Relaxed structures: WSe2

In a sheet of WSe2, every Se atom was replaced by S or Te. Each began in the structure of WSe2, and the atoms and the in-plane lattice relaxed within its symmetry.

A sheet of WS2, held on the lattice of WSe2, relaxed in PBE (GPAW):
3
Lattice="3.3181 0 0 -1.6591 2.8736 0 0 0 16.3727" pbc="T T F"
S 0 1.916 6.658
W 1.659 0.958 8.186
S 0 1.916 9.715
